Relaxed structures: AuAg8In3

In AuAg8In3, one Ag atom in 32 (site 7 of 8) was replaced by Li, Ni or Cd. All runs used one cell of 48 atoms, in which the atoms and the lattice relaxed.

AuAg8In3 (P3m1), relaxed in HSE06:
{"group": "P3m1", "cell": {"a": 3.067, "c": 28.308}, "sites": [["Ag", "1a", 0, 0, 0.006], ["Ag", "1a", 0, 0, 0.3296], ["Ag", "1a", 0, 0, 0.6644], ["Ag", "1a", 0, 0, 0.8354], ["Ag", "1b", "1/3", "2/3", 0.0872], ["Ag", "1b", "1/3", "2/3", 0.4108], ["Ag", "1c", "2/3", "1/3", 0.2484], ["Ag", "1c", "2/3", "1/3", 0.5829], ["Au", "1a", 0, 0, 0.1679], ["In", "1a", 0, 0, 0.4968], ["In", "1b", "1/3", "2/3", 0.7495], ["In", "1c", "2/3", "1/3", 0.9212]]}

Li substituting for Ag (site 7 of 8) in AuAg8In3 (P3m1), 1 in 32, relaxed in r2SCAN:
{"group": "P3m1", "cell": {"a": 6.097, "c": 28.06}, "sites": [["Ag", "1a", 0, 0, 0.1644], ["Ag", "1a", 0, 0, 0.6702], ["Ag", "1a", 0, 0, 0.9935], ["Ag", "1b", "1/3", "2/3", 0.4164], ["Ag", "1b", "1/3", "2/3", 0.751], ["Ag", "1c", "2/3", "1/3", 0.5898], ["Ag", "1c", "2/3", "1/3", 0.9127], ["Ag", "3d", 0.0003, 0.5002, 0.6704], ["Ag", "3d", 0.0005, 0.5002, 0.336], ["Ag", "3d", 0.0006, 0.5003, 0.1653], ["Ag", "3d", 0.1667, 0.3334, 0.5895], ["Ag", "3d", 0.1668, 0.3336, 0.9127], ["Ag", "3d", 0.3317, 0.1659, 0.4163], ["Ag", "3d", 0.3336, 0.1668, 0.751], ["Ag", "3d", 0.5001, 0.0001, 0.9935], ["Au", "1a", 0, 0, 0.8317], ["Au", "3d", 0.5, 0.0001, 0.8318], ["In", "1a", 0, 0, 0.5029], ["In", "1b", "1/3", "2/3", 0.0788], ["In", "1c", "2/3", "1/3", 0.2515], ["In", "3d", 0.0002, 0.5001, 0.5031], ["In", "3d", 0.1657, 0.3313, 0.2514], ["In", "3d", 0.3336, 0.1668, 0.0789], ["Li", "1a", 0, 0, 0.338]]}

Li substituting for Ag (site 7 of 8) in AuAg8In3 (P3m1), 1 in 32, relaxed in PBEsol:
{"group": "P3m1", "cell": {"a": 6.016, "c": 27.788}, "sites": [["Ag", "1a", 0, 0, 0.1644], ["Ag", "1a", 0, 0, 0.6701], ["Ag", "1a", 0, 0, 0.9937], ["Ag", "1b", "1/3", "2/3", 0.4166], ["Ag", "1b", "1/3", "2/3", 0.7509], ["Ag", "1c", "2/3", "1/3", 0.5895], ["Ag", "1c", "2/3", "1/3", 0.9126], ["Ag", "3d", 0.0003, 0.5001, 0.3359], ["Ag", "3d", 0.0003, 0.5002, 0.6702], ["Ag", "3d", 0.0006, 0.5003, 0.1653], ["Ag", "3d", 0.1667, 0.3333, 0.5892], ["Ag", "3d", 0.1668, 0.3335, 0.9126], ["Ag", "3d", 0.3324, 0.1662, 0.4167], ["Ag", "3d", 0.3335, 0.1668, 0.7509], ["Ag", "3d", 0.5001, 0.0001, 0.9937], ["Au", "1a", 0, 0, 0.8317], ["Au", "3d", 0.5, 0, 0.8317], ["In", "1a", 0, 0, 0.5029], ["In", "1b", "1/3", "2/3", 0.0787], ["In", "1c", "2/3", "1/3", 0.2515], ["In", "3d", 0.0002, 0.5001, 0.5031], ["In", "3d", 0.1656, 0.3312, 0.2515], ["In", "3d", 0.3336, 0.1668, 0.0788], ["Li", "1a", 0, 0, 0.3387]]}

Li substituting for Ag (site 7 of 8) in AuAg8In3 (P3m1), 1 in 32, relaxed in HSE06:
{"group": "P3m1", "cell": {"a": 6.136, "c": 28.235}, "sites": [["Ag", "1a", 0, 0, 0.1644], ["Ag", "1a", 0, 0, 0.6701], ["Ag", "1a", 0, 0, 0.9944], ["Ag", "1b", "1/3", "2/3", 0.4162], ["Ag", "1b", "1/3", "2/3", 0.7516], ["Ag", "1c", "2/3", "1/3", 0.5891], ["Ag", "1c", "2/3", "1/3", 0.9129], ["Ag", "3d", 0.0003, 0.5002, 0.6703], ["Ag", "3d", 0.0005, 0.5003, 0.3352], ["Ag", "3d", 0.0007, 0.5004, 0.1651], ["Ag", "3d", 0.1667, 0.3333, 0.5888], ["Ag", "3d", 0.1668, 0.3335, 0.9129], ["Ag", "3d", 0.3328, 0.1664, 0.4163], ["Ag", "3d", 0.3338, 0.1669, 0.7515], ["Ag", "3d", 0.5001, 0.0003, 0.9943], ["Au", "1a", 0, 0, 0.832], ["Au", "3d", 0, 0.5, 0.8321], ["In", "1a", 0, 0, 0.5025], ["In", "1b", "1/3", "2/3", 0.0789], ["In", "1c", "2/3", "1/3", 0.2511], ["In", "3d", 0.0003, 0.5002, 0.5029], ["In", "3d", 0.1655, 0.3311, 0.251], ["In", "3d", 0.3336, 0.1668, 0.0792], ["Li", "1a", 0, 0, 0.3377]]}

Ni substituting for Ag (site 7 of 8) in AuAg8In3 (P3m1), 1 in 32, relaxed in r2SCAN:
{"group": "P3m1", "cell": {"a": 6.088, "c": 27.973}, "sites": [["Ag", "1a", 0, 0, 0.1671], ["Ag", "1a", 0, 0, 0.6696], ["Ag", "1a", 0, 0, 0.9946], ["Ag", "1b", "1/3", "2/3", 0.4161], ["Ag", "1b", "1/3", "2/3", 0.7508], ["Ag", "1c", "2/3", "1/3", 0.5885], ["Ag", "1c", "2/3", "1/3", 0.9136], ["Ag", "3d", 0.0002, 0.5001, 0.9948], ["Ag", "3d", 0.0028, 0.5014, 0.1673], ["Ag", "3d", 0.1669, 0.3338, 0.9136], ["Ag", "3d", 0.1675, 0.335, 0.5885], ["Ag", "3d", 0.317, 0.1585, 0.4128], ["Ag", "3d", 0.3329, 0.1665, 0.7508], ["Ag", "3d", 0.5001, 0.0002, 0.6698], ["Ag", "3d", 0.5008, 0.0016, 0.3361], ["Au", "1a", 0, 0, 0.8322], ["Au", "3d", 0.5001, 0.0002, 0.832], ["In", "1a", 0, 0, 0.5024], ["In", "1b", "1/3", "2/3", 0.0807], ["In", "1c", "2/3", "1/3", 0.2508], ["In", "3d", 0.1649, 0.3299, 0.2547], ["In", "3d", 0.3335, 0.1668, 0.0806], ["In", "3d", 0.5008, 0.0016, 0.5008], ["Ni", "1a", 0, 0, 0.3285]]}

Ni substituting for Ag (site 7 of 8) in AuAg8In3 (P3m1), 1 in 32, relaxed in PBEsol:
{"group": "P3m1", "cell": {"a": 6.007, "c": 27.698}, "sites": [["Ag", "1a", 0, 0, 0.167], ["Ag", "1a", 0, 0, 0.6694], ["Ag", "1a", 0, 0, 0.9947], ["Ag", "1b", "1/3", "2/3", 0.4165], ["Ag", "1b", "1/3", "2/3", 0.7506], ["Ag", "1c", "2/3", "1/3", 0.5881], ["Ag", "1c", "2/3", "1/3", 0.9134], ["Ag", "3d", 0.0001, 0.5, 0.9949], ["Ag", "3d", 0.0025, 0.5013, 0.1672], ["Ag", "3d", 0.1669, 0.3337, 0.9134], ["Ag", "3d", 0.1673, 0.3347, 0.5881], ["Ag", "3d", 0.3193, 0.1597, 0.4137], ["Ag", "3d", 0.333, 0.1665, 0.7506], ["Ag", "3d", 0.5001, 0.0003, 0.6695], ["Ag", "3d", 0.5007, 0.0013, 0.3361], ["Au", "1a", 0, 0, 0.8321], ["Au", "3d", 0.5001, 0.0001, 0.8319], ["In", "1a", 0, 0, 0.5023], ["In", "1b", "1/3", "2/3", 0.0805], ["In", "1c", "2/3", "1/3", 0.2511], ["In", "3d", 0.165, 0.3299, 0.2547], ["In", "3d", 0.3335, 0.1667, 0.0805], ["In", "3d", 0.5007, 0.0014, 0.5009], ["Ni", "1a", 0, 0, 0.3299]]}

Ni substituting for Ag (site 7 of 8) in AuAg8In3 (P3m1), 1 in 32, relaxed in HSE06:
{"group": "P3m1", "cell": {"a": 6.124, "c": 28.165}, "sites": [["Ag", "1a", 0, 0, 0.167], ["Ag", "1a", 0, 0, 0.6695], ["Ag", "1a", 0, 0, 0.9956], ["Ag", "1b", "1/3", "2/3", 0.4157], ["Ag", "1b", "1/3", "2/3", 0.7514], ["Ag", "1c", "2/3", "1/3", 0.5878], ["Ag", "1c", "2/3", "1/3", 0.914], ["Ag", "3d", 0.0003, 0.5001, 0.9958], ["Ag", "3d", 0.0027, 0.5014, 0.1674], ["Ag", "3d", 0.1669, 0.3337, 0.914], ["Ag", "3d", 0.1674, 0.3348, 0.5877], ["Ag", "3d", 0.3183, 0.1592, 0.4126], ["Ag", "3d", 0.3333, 0.1667, 0.7514], ["Ag", "3d", 0.5001, 0.0002, 0.6697], ["Ag", "3d", 0.5007, 0.0014, 0.3354], ["Au", "1a", 0, 0, 0.8326], ["Au", "3d", 0.5, 0.0001, 0.8325], ["In", "1a", 0, 0, 0.5017], ["In", "1b", "1/3", "2/3", 0.0812], ["In", "1c", "2/3", "1/3", 0.2507], ["In", "3d", 0.1649, 0.3298, 0.2543], ["In", "3d", 0.3336, 0.1668, 0.081], ["In", "3d", 0.5007, 0.0015, 0.5004], ["Ni", "1a", 0, 0, 0.326]]}

Cd substituting for Ag (site 7 of 8) in AuAg8In3 (P3m1), 1 in 32, relaxed in r2SCAN:
{"group": "P3m1", "cell": {"a": 6.105, "c": 28.17}, "sites": [["Ag", "1a", 0, 0, 0.1634], ["Ag", "1a", 0, 0, 0.6708], ["Ag", "1a", 0, 0, 0.9921], ["Ag", "1b", "1/3", "2/3", 0.4186], ["Ag", "1b", "1/3", "2/3", 0.7511], ["Ag", "1c", "2/3", "1/3", 0.5903], ["Ag", "1c", "2/3", "1/3", 0.9117], ["Ag", "3d", 0.0001, 0.5, 0.9922], ["Ag", "3d", 0.0007, 0.5004, 0.3369], ["Ag", "3d", 0.1663, 0.3327, 0.5904], ["Ag", "3d", 0.1666, 0.3333, 0.9117], ["Ag", "3d", 0.3334, 0.1667, 0.7511], ["Ag", "3d", 0.3398, 0.1699, 0.4196], ["Ag", "3d", 0.5, 0.0001, 0.6707], ["Ag", "3d", 0.5006, 0.0013, 0.1635], ["Au", "1a", 0, 0, 0.8313], ["Au", "3d", 0.5, 0, 0.8313], ["Cd", "1a", 0, 0, 0.3409], ["In", "1a", 0, 0, 0.5042], ["In", "1b", "1/3", "2/3", 0.0775], ["In", "1c", "2/3", "1/3", 0.2511], ["In", "3d", 0.0005, 0.5003, 0.5051], ["In", "3d", 0.1672, 0.3345, 0.2493], ["In", "3d", 0.3333, 0.1667, 0.0774]]}

Cd substituting for Ag (site 7 of 8) in AuAg8In3 (P3m1), 1 in 32, relaxed in PBEsol:
{"group": "P3m1", "cell": {"a": 6.028, "c": 27.856}, "sites": [["Ag", "1a", 0, 0, 0.1634], ["Ag", "1a", 0, 0, 0.6707], ["Ag", "1a", 0, 0, 0.9925], ["Ag", "1b", "1/3", "2/3", 0.4186], ["Ag", "1b", "1/3", "2/3", 0.7511], ["Ag", "1c", "2/3", "1/3", 0.5901], ["Ag", "1c", "2/3", "1/3", 0.9118], ["Ag", "3d", 0, 0.5, 0.9925], ["Ag", "3d", 0.0007, 0.5004, 0.3366], ["Ag", "3d", 0.1664, 0.3327, 0.5901], ["Ag", "3d", 0.1666, 0.3332, 0.9118], ["Ag", "3d", 0.3334, 0.1667, 0.751], ["Ag", "3d", 0.3395, 0.1697, 0.4197], ["Ag", "3d", 0.5, 0, 0.6706], ["Ag", "3d", 0.5006, 0.0011, 0.1635], ["Au", "1a", 0, 0, 0.8313], ["Au", "3d", 0.5, 0, 0.8314], ["Cd", "1a", 0, 0, 0.3408], ["In", "1a", 0, 0, 0.5042], ["In", "1b", "1/3", "2/3", 0.0774], ["In", "1c", "2/3", "1/3", 0.2511], ["In", "3d", 0.0006, 0.5003, 0.505], ["In", "3d", 0.1672, 0.3344, 0.2493], ["In", "3d", 0.3334, 0.1667, 0.0774]]}

Cd substituting for Ag (site 7 of 8) in AuAg8In3 (P3m1), 1 in 32, relaxed in HSE06:
{"group": "P3m1", "cell": {"a": 6.142, "c": 28.358}, "sites": [["Ag", "1a", 0, 0, 0.1636], ["Ag", "1a", 0, 0, 0.6706], ["Ag", "1a", 0, 0, 0.9931], ["Ag", "1b", "1/3", "2/3", 0.4184], ["Ag", "1b", "1/3", "2/3", 0.7516], ["Ag", "1c", "2/3", "1/3", 0.5894], ["Ag", "1c", "2/3", "1/3", 0.912], ["Ag", "3d", 0.0001, 0.5001, 0.9931], ["Ag", "3d", 0.0005, 0.5002, 0.3361], ["Ag", "3d", 0.1664, 0.3328, 0.5895], ["Ag", "3d", 0.1666, 0.3333, 0.9119], ["Ag", "3d", 0.3334, 0.1667, 0.7516], ["Ag", "3d", 0.3393, 0.1697, 0.4194], ["Ag", "3d", 0.5, 0.0001, 0.6705], ["Ag", "3d", 0.5006, 0.0012, 0.1636], ["Au", "1a", 0, 0, 0.8317], ["Au", "3d", 0.5, 0.0001, 0.8317], ["Cd", "1a", 0, 0, 0.3404], ["In", "1a", 0, 0, 0.5038], ["In", "1b", "1/3", "2/3", 0.078], ["In", "1c", "2/3", "1/3", 0.2507], ["In", "3d", 0.0004, 0.5002, 0.5045], ["In", "3d", 0.1672, 0.3345, 0.2491], ["In", "3d", 0.3333, 0.1667, 0.0779]]}
